Crystal record: Mg2SeTe (Pmn21)

This crystal was derived from Zn2SeTe (Pmn21; itself made from ZnSe by substitution) by replacing Zn by Mg.

We optimised the atoms and lattice with plane-wave PBEsol in VASP, keeping the symmetry. We then ran the hybrid HSE06+D3(BJ) (VASP) on the result. For comparison we relaxed it with the machine-learned potential SevenNet-0 and r2SCAN (VASP).

Computing times, on virtual CPUs of a shared Intel Xeon server
Method | k-points | One run
PBEsol (VASP) | 7×4×4 | 84 s on 1 CPU
r2SCAN (VASP) | 7×4×4 | 2.7 min on 2 CPUs
HSE06+D3(BJ) (VASP) | 4×2×2 | 4.3 min on 1 CPU
SevenNet-0 | n/a | under 1 s on 1 CPU
One run is the wall time to compute the 8-atom cell from scratch, at fixed geometry with those k-points, plus any analysis of its bands, orbitals and charges, which differs between methods.

Spin-orbit coupling is left out of the properties listed below, though the crystal holds Te.

The crystal is orthorhombic (Pmn21). Its primitive cell in extended XYZ format, in Å:
8
Lattice="4.3775 0 0 0 7.6372 0 0 0 7.063" pbc="T T T"
Mg 0 0.766 0.139
Mg 2.189 6.871 3.67
Mg 2.189 4.311 6.96
Mg 0 3.326 3.429
Se 2.189 4.392 4.367
Se 0 3.245 0.836
Te 0 0.729 4.425
Te 2.189 6.909 0.894

At 0 K, PBEsol finds no imaginary vibration at the zone centre.

Property | PBEsol | HSE06+D3(BJ) | SevenNet-0 | r2SCAN
Band gap (eV) | 1.89 | 2.85 | n/a | 2.60
Formation energy (eV/atom) | −1.006 | n/a | −1.055 | −1.246
Volume per atom (Å³) | 29.52 | n/a | 30.43 | 29.72
Bulk modulus (GPa) | 41 | n/a | 38 | n/a
Harmonic-mean electron mass (m_e) | 0.180 | n/a | n/a | n/a
Shear modulus (GPa) | 13 | n/a | 14 | n/a
Debye temperature from elasticity (K) | 204 | n/a | 212 | n/a
Highest TO phonon at Γ (cm⁻¹) | 293 | n/a | 260 | 297

In PBEsol the gap is direct; the valence edge is mainly Te p; the conduction edge is mainly Mg s, Se s and Te s.